Relaxed structures: InGa3P3Sb

In InGa3P3Sb, every In atom was replaced by B or Al. Each began in the structure of InGa3P3Sb, and the atoms and the lattice relaxed within its symmetry.

InGa3P3Sb (P3m1), relaxed in r2SCAN:
{"group": "P3m1", "cell": {"a": 4.044, "c": 13.377}, "sites": [["Ga", "1a", 0, 0, 0.7343], ["Ga", "1c", "2/3", "1/3", 0.0103], ["Ga", "1c", "2/3", "1/3", 0.502], ["In", "1a", 0, 0, 0.2557], ["P", "1a", 0, 0, 0.4473], ["P", "1c", "2/3", "1/3", 0.1858], ["P", "1c", "2/3", "1/3", 0.6802], ["Sb", "1a", 0, 0, 0.9324]]}

BGa3P3Sb (P3m1), relaxed in r2SCAN:
{"group": "P3m1", "cell": {"a": 3.797, "c": 12.779}, "sites": [["B", "1a", 0, 0, 0.2622], ["Ga", "1a", 0, 0, 0.731], ["Ga", "1c", "2/3", "1/3", 0.034], ["Ga", "1c", "2/3", "1/3", 0.4825], ["P", "1a", 0, 0, 0.4178], ["P", "1c", "2/3", "1/3", 0.2157], ["P", "1c", "2/3", "1/3", 0.6678], ["Sb", "1a", 0, 0, 0.937]]}

BGa3P3Sb (P3m1), relaxed in PBEsol:
{"group": "P3m1", "cell": {"a": 3.77, "c": 12.767}, "sites": [["B", "1a", 0, 0, 0.2617], ["Ga", "1a", 0, 0, 0.7307], ["Ga", "1c", "2/3", "1/3", 0.0359], ["Ga", "1c", "2/3", "1/3", 0.4821], ["P", "1a", 0, 0, 0.4169], ["P", "1c", "2/3", "1/3", 0.2175], ["P", "1c", "2/3", "1/3", 0.6669], ["Sb", "1a", 0, 0, 0.9363]]}

AlGa3P3Sb (P3m1), relaxed in r2SCAN:
{"group": "P3m1", "cell": {"a": 3.966, "c": 13.107}, "sites": [["Al", "1a", 0, 0, 0.2547], ["Ga", "1a", 0, 0, 0.7336], ["Ga", "1c", "2/3", "1/3", 0.0182], ["Ga", "1c", "2/3", "1/3", 0.4949], ["P", "1a", 0, 0, 0.4367], ["P", "1c", "2/3", "1/3", 0.1981], ["P", "1c", "2/3", "1/3", 0.6766], ["Sb", "1a", 0, 0, 0.9353]]}

AlGa3P3Sb (P3m1), relaxed in PBEsol:
{"group": "P3m1", "cell": {"a": 3.955, "c": 13.065}, "sites": [["Al", "1a", 0, 0, 0.255], ["Ga", "1a", 0, 0, 0.7326], ["Ga", "1c", "2/3", "1/3", 0.0188], ["Ga", "1c", "2/3", "1/3", 0.4947], ["P", "1a", 0, 0, 0.4372], ["P", "1c", "2/3", "1/3", 0.1985], ["P", "1c", "2/3", "1/3", 0.6766], ["Sb", "1a", 0, 0, 0.9346]]}
